Relaxed structures: Ag2ZnSi2

In Ag2ZnSi2, every Ag atom was replaced by Ni, Cu or Pt. Each began in the structure of Ag2ZnSi2, and the atoms and the lattice relaxed within its symmetry.

Ag2ZnSi2 (C2/m), relaxed in PBEsol (our DFT code):
{"group": "C2/m", "cell": {"a": 5.439, "b": 7.083, "c": 4.665, "beta": 104.09}, "sites": [["Ag", "4g", 0, 0.2018, 0], ["Si", "4i", 0.1064, 0.5, 0.7466], ["Zn", "2c", 0, 0, 0.5]]}

Ag2ZnSi2 (C2/m), relaxed in LDA (VASP):
{"group": "C2/m", "cell": {"a": 5.395, "b": 7.008, "c": 4.629, "beta": 103.75}, "sites": [["Ag", "4g", 0, 0.2013, 0], ["Si", "4i", 0.1073, 0.5, 0.7461], ["Zn", "2c", 0, 0, 0.5]]}

Ag2ZnSi2 (C2/m), relaxed in vdW-DF2 (VASP) (doubtful: this method may have relaxed the cell to another structure than the given one):
{"group": "C2/m", "cell": {"a": 5.831, "b": 7.817, "c": 4.951, "beta": 108.58}, "sites": [["Ag", "4g", 0, 0.2632, 0], ["Si", "4i", 0.1667, 0.5, 0.7082], ["Zn", "2c", 0, 0, 0.5]]}

Ag2ZnSi2 (C2/m), relaxed in HISS (our DFT code):
{"group": "C2/m", "cell": {"a": 5.506, "b": 7.085, "c": 4.779, "beta": 104.67}, "sites": [["Ag", "4g", 0, 0.2064, 0], ["Si", "4i", 0.1147, 0.5, 0.735], ["Zn", "2c", 0, 0, 0.5]]}

Ni2ZnSi2 (C2/m), relaxed in PBEsol (our DFT code):
{"group": "C2/m", "cell": {"a": 5.144, "b": 6.314, "c": 4.333, "beta": 107.06}, "sites": [["Ni", "4g", 0, 0.1987, 0], ["Si", "4i", 0.1198, 0.5, 0.7849], ["Zn", "2c", 0, 0, 0.5]]}

Ni2ZnSi2 (C2/m), relaxed in LDA (VASP):
{"group": "C2/m", "cell": {"a": 5.128, "b": 6.267, "c": 4.281, "beta": 106.78}, "sites": [["Ni", "4g", 0, 0.1983, 0], ["Si", "4i", 0.1217, 0.5, 0.7856], ["Zn", "2c", 0, 0, 0.5]]}

Ni2ZnSi2 (C2/m), relaxed in HSE06 (our DFT code):
{"group": "C2/m", "cell": {"a": 5.206, "b": 6.337, "c": 4.328, "beta": 107.73}, "sites": [["Ni", "4g", 0, 0.1995, 0], ["Si", "4i", 0.1231, 0.5, 0.7901], ["Zn", "2c", 0, 0, 0.5]]}

Cu2ZnSi2 (C2/m), relaxed in PBEsol (our DFT code):
{"group": "C2/m", "cell": {"a": 5.058, "b": 6.378, "c": 4.605, "beta": 104.75}, "sites": [["Cu", "4g", 0, 0.1963, 0], ["Si", "4i", 0.1023, 0.5, 0.7569], ["Zn", "2c", 0, 0, 0.5]]}

Cu2ZnSi2 (C2/m), relaxed in LDA (VASP):
{"group": "C2/m", "cell": {"a": 5.031, "b": 6.331, "c": 4.558, "beta": 104.45}, "sites": [["Cu", "4g", 0, 0.1959, 0], ["Si", "4i", 0.1034, 0.5, 0.7571], ["Zn", "2c", 0, 0, 0.5]]}

Cu2ZnSi2 (C2/m), relaxed in HSE06 (our DFT code):
{"group": "C2/m", "cell": {"a": 5.156, "b": 6.426, "c": 4.654, "beta": 105.3}, "sites": [["Cu", "4g", 0, 0.1974, 0], ["Si", "4i", 0.1046, 0.5, 0.7544], ["Zn", "2c", 0, 0, 0.5]]}

Pt2ZnSi2 (C2/m), relaxed in LDA (VASP):
{"group": "C2/m", "cell": {"a": 5.422, "b": 6.797, "c": 4.477, "beta": 108.17}, "sites": [["Pt", "4g", 0, 0.2043, 0], ["Si", "4i", 0.1122, 0.5, 0.7724], ["Zn", "2c", 0, 0, 0.5]]}

Pt2ZnSi2 (C2/m), relaxed in vdW-DF2 (VASP):
{"group": "C2/m", "cell": {"a": 5.786, "b": 7.036, "c": 4.701, "beta": 109.8}, "sites": [["Pt", "4g", 0, 0.2054, 0], ["Si", "4i", 0.1104, 0.5, 0.775], ["Zn", "2c", 0, 0, 0.5]]}

Pt2ZnSi2 (C2/m), relaxed in HISS (our DFT code):
{"group": "C2/m", "cell": {"a": 5.443, "b": 6.802, "c": 4.517, "beta": 108.93}, "sites": [["Pt", "4g", 0, 0.2058, 0], ["Si", "4i", 0.1113, 0.5, 0.774], ["Zn", "2c", 0, 0, 0.5]]}

Pt2ZnSi2 (C2/m), relaxed in HSE06 (our DFT code):
{"group": "C2/m", "cell": {"a": 5.47, "b": 6.821, "c": 4.542, "beta": 109.19}, "sites": [["Pt", "4g", 0, 0.2056, 0], ["Si", "4i", 0.1115, 0.5, 0.7741], ["Zn", "2c", 0, 0, 0.5]]}

Cu2ZnSi2 (C2/m), held on the lattice of Ag2ZnSi2, relaxed in r2SCAN (our DFT code):
{"group": "C2/m", "cell": {"a": 5.5, "b": 7.12, "c": 4.713, "beta": 103.77}, "sites": [["Cu", "4g", 0, 0.2065, 0], ["Si", "4i", 0.1205, 0.5, 0.7612], ["Zn", "2c", 0, 0, 0.5]]}

Cu2ZnSi2 (C2/m), held on the lattice of Ag2ZnSi2, relaxed in PBEsol (our DFT code):
{"group": "C2/m", "cell": {"a": 5.44, "b": 7.084, "c": 4.664, "beta": 104.1}, "sites": [["Cu", "4g", 0, 0.2025, 0], ["Si", "4i", 0.1156, 0.5, 0.7671], ["Zn", "2c", 0, 0, 0.5]]}

Cu2ZnSi2 (C2/m), held on the lattice of Ag2ZnSi2, relaxed in LDA (VASP):
{"group": "C2/m", "cell": {"a": 5.394, "b": 7.008, "c": 4.629, "beta": 103.75}, "sites": [["Cu", "4g", 0, 0.2014, 0], ["Si", "4i", 0.1163, 0.5, 0.7667], ["Zn", "2c", 0, 0, 0.5]]}

Cu2ZnSi2 (C2/m), held on the lattice of Ag2ZnSi2, relaxed in HSE06 (our DFT code):
{"group": "C2/m", "cell": {"a": 5.517, "b": 7.09, "c": 4.795, "beta": 104.84}, "sites": [["Cu", "4g", 0, 0.2054, 0], ["Si", "4i", 0.1171, 0.5, 0.754], ["Zn", "2c", 0, 0, 0.5]]}
